Relaxed structures: BAs

Shear strain was applied to BAs between [110] and [001]. The strain is the decrease of the right angle between them, in hundredths of a radian. Only the atoms relaxed in the strained cells.

BAs (F-43m), relaxed in GAM (VASP):
{"group": "F-43m", "cell": {"a": 4.79}, "sites": [["As", "4c", 0.25, 0.25, 0.25], ["B", "4a", 0, 0, 0]]}

BAs (F-43m), +1.12% shear strain between [110] and [001], relaxed in r2SCAN (VASP):
{"group": "Cm", "cell": {"a": 5.831, "b": 3.385, "c": 3.385, "beta": 124.84}, "sites": [["As", "2a", 0.25, 0.5, 0.2506], ["B", "2a", 0, 0, 0.9994]]}

BAs (F-43m), +1.12% shear strain between [110] and [001], relaxed in PBEsol (Quantum ESPRESSO):
{"group": "Cm", "cell": {"a": 5.809, "b": 3.372, "c": 3.372, "beta": 124.84}, "sites": [["As", "2a", 0.25, 0.5, 0.2507], ["B", "2a", 0, 0, 0.9993]]}

BAs (F-43m), +1.12% shear strain between [110] and [001], relaxed in GAM (VASP):
{"group": "Cm", "cell": {"a": 5.835, "b": 3.387, "c": 3.387, "beta": 124.84}, "sites": [["As", "2a", 0.25, 0.5, 0.2507], ["B", "2a", 0, 0, 0.9993]]}

BAs (F-43m), +1.12% shear strain between [110] and [001], relaxed in r2SCAN+rVV10 (VASP):
{"group": "Cm", "cell": {"a": 5.823, "b": 3.38, "c": 3.38, "beta": 124.84}, "sites": [["As", "2a", 0.25, 0.5, 0.2507], ["B", "2a", 0, 0, 0.9993]]}

BAs (F-43m), +2.25% shear strain between [110] and [001], relaxed in r2SCAN (VASP):
{"group": "Cm", "cell": {"a": 5.8, "b": 3.385, "c": 3.385, "beta": 124.4}, "sites": [["As", "2a", 0.2499, 0.5, 0.2513], ["B", "2a", 0.0001, 0, 0.9987]]}

BAs (F-43m), +2.25% shear strain between [110] and [001], relaxed in PBEsol (Quantum ESPRESSO):
{"group": "Cm", "cell": {"a": 5.778, "b": 3.372, "c": 3.372, "beta": 124.4}, "sites": [["As", "2a", 0.2499, 0.5, 0.2514], ["B", "2a", 0.0001, 0, 0.9986]]}

BAs (F-43m), +2.25% shear strain between [110] and [001], relaxed in GAM (VASP):
{"group": "Cm", "cell": {"a": 5.804, "b": 3.387, "c": 3.387, "beta": 124.4}, "sites": [["As", "2a", 0.2499, 0.5, 0.2513], ["B", "2a", 0.0001, 0, 0.9987]]}

BAs (F-43m), +2.25% shear strain between [110] and [001], relaxed in r2SCAN+rVV10 (VASP):
{"group": "Cm", "cell": {"a": 5.792, "b": 3.38, "c": 3.38, "beta": 124.4}, "sites": [["As", "2a", 0.2499, 0.5, 0.2513], ["B", "2a", 0.0001, 0, 0.9987]]}

BAs (F-43m), +3.38% shear strain between [110] and [001], relaxed in r2SCAN (VASP):
{"group": "Cm", "cell": {"a": 5.769, "b": 3.385, "c": 3.385, "beta": 123.97}, "sites": [["As", "2a", 0.2499, 0.5, 0.2518], ["B", "2a", 0.0001, 0, 0.9982]]}

BAs (F-43m), +3.38% shear strain between [110] and [001], relaxed in PBEsol (Quantum ESPRESSO):
{"group": "Cm", "cell": {"a": 5.747, "b": 3.372, "c": 3.372, "beta": 123.97}, "sites": [["As", "2a", 0.2499, 0.5, 0.2521], ["B", "2a", 0.0001, 0, 0.9979]]}

BAs (F-43m), +3.38% shear strain between [110] and [001], relaxed in GAM (VASP):
{"group": "Cm", "cell": {"a": 5.773, "b": 3.387, "c": 3.387, "beta": 123.97}, "sites": [["As", "2a", 0.2499, 0.5, 0.252], ["B", "2a", 0.0001, 0, 0.998]]}

BAs (F-43m), +3.38% shear strain between [110] and [001], relaxed in r2SCAN+rVV10 (VASP):
{"group": "Cm", "cell": {"a": 5.761, "b": 3.38, "c": 3.38, "beta": 123.97}, "sites": [["As", "2a", 0.2499, 0.5, 0.2519], ["B", "2a", 0.0001, 0, 0.9981]]}
